Relaxed structures: PbGe7

In PbGe7, one Ge atom in 28 (site 1 of 7) was replaced by Al, P or In. All runs used one cell of 32 atoms, in which the atoms and the lattice relaxed.

Al substituting for Ge (site 1 of 7) in PbGe7 (P3m1), 1 in 28, relaxed in PBEsol:
{"group": "P3m1", "cell": {"a": 8.192, "c": 13.674}, "sites": [["Al", "1a", 0, 0, 0.4119], ["Ge", "1a", 0, 0, 0.5918], ["Ge", "1a", 0, 0, 0.892], ["Ge", "1b", "1/3", "2/3", 0.6496], ["Ge", "1b", "1/3", "2/3", 0.8323], ["Ge", "1c", "2/3", "1/3", 0.1775], ["Ge", "1c", "2/3", "1/3", 0.358], ["Ge", "3d", 0.0048, 0.5024, 0.4117], ["Ge", "3d", 0.1658, 0.3315, 0.3561], ["Ge", "3d", 0.1692, 0.3384, 0.1771], ["Ge", "3d", 0.3314, 0.1657, 0.6508], ["Ge", "3d", 0.3334, 0.1667, 0.8328], ["Ge", "3d", 0.5002, 0.0004, 0.89], ["Ge", "3d", 0.5004, 0.0009, 0.5924], ["Pb", "1a", 0, 0, 0.0912], ["Pb", "3d", 0.5008, 0.0016, 0.0876]]}

P substituting for Ge (site 1 of 7) in PbGe7 (P3m1), 1 in 28, relaxed in PBEsol:
{"group": "P3m1", "cell": {"a": 8.205, "c": 13.6}, "sites": [["Ge", "1a", 0, 0, 0.5885], ["Ge", "1a", 0, 0, 0.8899], ["Ge", "1b", "1/3", "2/3", 0.6511], ["Ge", "1b", "1/3", "2/3", 0.8339], ["Ge", "1c", "2/3", "1/3", 0.1747], ["Ge", "1c", "2/3", "1/3", 0.3553], ["Ge", "3d", 0.0006, 0.5003, 0.5935], ["Ge", "3d", 0.1659, 0.3318, 0.1761], ["Ge", "3d", 0.1659, 0.3319, 0.3574], ["Ge", "3d", 0.3322, 0.1661, 0.8321], ["Ge", "3d", 0.3334, 0.1667, 0.6486], ["Ge", "3d", 0.5002, 0.0003, 0.89], ["Ge", "3d", 0.5009, 0.0018, 0.414], ["P", "1a", 0, 0, 0.4123], ["Pb", "1a", 0, 0, 0.0888], ["Pb", "3d", 0.0007, 0.5003, 0.0901]]}

In substituting for Ge (site 1 of 7) in PbGe7 (P3m1), 1 in 28, relaxed in PBEsol:
{"group": "P3m1", "cell": {"a": 8.227, "c": 13.722}, "sites": [["Ge", "1a", 0, 0, 0.5992], ["Ge", "1a", 0, 0, 0.8931], ["Ge", "1b", "1/3", "2/3", 0.6501], ["Ge", "1b", "1/3", "2/3", 0.8329], ["Ge", "1c", "2/3", "1/3", 0.1765], ["Ge", "1c", "2/3", "1/3", 0.3569], ["Ge", "3d", 0.004, 0.502, 0.412], ["Ge", "3d", 0.1711, 0.3422, 0.1749], ["Ge", "3d", 0.1716, 0.3432, 0.3524], ["Ge", "3d", 0.3332, 0.1666, 0.6525], ["Ge", "3d", 0.334, 0.167, 0.8339], ["Ge", "3d", 0.5002, 0.0005, 0.5928], ["Ge", "3d", 0.5003, 0.0007, 0.8901], ["In", "1a", 0, 0, 0.4116], ["Pb", "1a", 0, 0, 0.0933], ["Pb", "3d", 0.5017, 0.0033, 0.0868]]}
